Relaxed structures: NbPt6In

One point defect at a time was put into NbPt6In: In vacancy; C interstitial. The perfect cell has 32 atoms. Its lattice was held, and the atoms relaxed.

A neutral In vacancy in NbPt6In (P4/mmm), 32-atom cell, relaxed in r2SCAN:
{"group": "I4/mmm", "cell": {"a": 7.99, "c": 15.973}, "sites": [["In", "2b", 0, 0, 0.5], ["In", "4c", 0, 0.5, 0], ["Nb", "4d", 0, 0.5, 0.25], ["Nb", "4e", 0, 0, 0.2473], ["Pt", "8f", 0.25, 0.25, 0.25], ["Pt", "8h", 0.2456, 0.2456, 0], ["Pt", "16n", 0, 0.2466, 0.1283], ["Pt", "16n", 0, 0.2503, 0.3698]]}

A neutral In vacancy in NbPt6In (P4/mmm), 32-atom cell, relaxed in PBEsol:
{"group": "I4/mmm", "cell": {"a": 7.946, "c": 15.887}, "sites": [["In", "2b", 0, 0, 0.5], ["In", "4c", 0, 0.5, 0], ["Nb", "4d", 0, 0.5, 0.25], ["Nb", "4e", 0, 0, 0.2477], ["Pt", "8f", 0.25, 0.25, 0.25], ["Pt", "8h", 0.245, 0.245, 0], ["Pt", "16n", 0, 0.2464, 0.1283], ["Pt", "16n", 0, 0.2504, 0.37]]}

A neutral C interstitial in NbPt6In (P4/mmm), 32-atom cell, relaxed in r2SCAN:
{"group": "I4mm", "cell": {"a": 7.99, "c": 15.973}, "sites": [["C", "2a", 0, 0, 0.1171], ["In", "8c", 0.2455, 0.2455, 0.4951], ["Nb", "8c", 0.2451, 0.2451, 0.7493], ["Pt", "2a", 0, 0, 0.2492], ["Pt", "2a", 0, 0, 0.4964], ["Pt", "2a", 0, 0, 0.7466], ["Pt", "2a", 0, 0, 0.9898], ["Pt", "4b", 0, 0.5, 0.2471], ["Pt", "4b", 0, 0.5, 0.4953], ["Pt", "8d", 0, 0.2488, 0.6276], ["Pt", "8d", 0, 0.2497, 0.3655], ["Pt", "8d", 0, 0.2525, 0.8663], ["Pt", "8d", 0, 0.257, 0.1253]]}

A neutral C interstitial in NbPt6In (P4/mmm), 32-atom cell, relaxed in PBEsol:
{"group": "I4mm", "cell": {"a": 7.946, "c": 15.887}, "sites": [["C", "2a", 0, 0, 0.6182], ["In", "8c", 0.2459, 0.2459, 0.9951], ["Nb", "8c", 0.2455, 0.2455, 0.2489], ["Pt", "2a", 0, 0, 0.2466], ["Pt", "2a", 0, 0, 0.4903], ["Pt", "2a", 0, 0, 0.7499], ["Pt", "2a", 0, 0, 0.9962], ["Pt", "4b", 0, 0.5, 0.2471], ["Pt", "4b", 0, 0.5, 0.4951], ["Pt", "8d", 0, 0.2486, 0.1273], ["Pt", "8d", 0, 0.25, 0.8657], ["Pt", "8d", 0, 0.2522, 0.3664], ["Pt", "8d", 0, 0.2576, 0.6251]]}
